Relaxed structures: CoPtNi

Films of CoPtNi with (001) faces were cut to different thicknesses. Each has the bulk's composition, and bare surfaces. Indices refer to the conventional cell of the ordered crystal (P2/m). On the hexagonal axes of the simpler crystal in which Ni and Pt aren't told apart, (001) is of the type {0001}. The in-plane lattice was held at the bulk's, and all atoms relaxed.

The (001) surface of CoPtNi (P2/m), 6.4 Å film, spin-polarized, relaxed in PBE (VASP):
6
Lattice="2.6626 0 0 0 4.4598 0 0 0 17.1985" pbc="T T F"
Pt 1.331 1.382 6.514
Ni 0 3.616 6.592
Co 0 2.111 8.599
Co 1.331 4.341 8.599
Ni 0 0.606 10.607
Pt 1.331 2.839 10.685

The (001) surface of CoPtNi (P2/m), 12.8 Å film, spin-polarized, relaxed in PBE (VASP):
12
Lattice="2.6626 0 0 0 4.4598 0 0 0 23.6014" pbc="T T F"
Pt 1.331 1.383 6.512
Ni 0 3.614 6.586
Co 0 2.118 8.602
Co 1.331 4.334 8.588
Ni 0 0.604 10.625
Pt 1.331 2.853 10.701
Pt 1.331 1.13 12.9
Ni 0 3.379 12.976
Co 0 1.864 14.999
Co 1.331 4.109 15.013
Ni 0 0.368 17.015
Pt 1.331 2.6 17.09

The (001) surface of CoPtNi (P2/m), 19.2 Å film, spin-polarized, relaxed in PBE (VASP):
18
Lattice="2.6626 0 0 0 4.4598 0 0 0 30.0043" pbc="T T F"
Pt 1.331 1.382 6.51
Ni 0 3.613 6.585
Co 0 2.114 8.6
Co 1.331 4.333 8.588
Ni 0 0.602 10.627
Pt 1.331 2.85 10.697
Pt 1.331 1.135 12.9
Ni 0 3.382 12.97
Co 0 1.872 15.002
Co 1.331 4.102 15.002
Ni 0 0.363 17.034
Pt 1.331 2.609 17.104
Pt 1.331 0.894 19.308
Ni 0 3.142 19.377
Co 0 1.63 21.404
Co 1.331 3.871 21.416
Ni 0 0.131 23.419
Pt 1.331 2.363 23.495
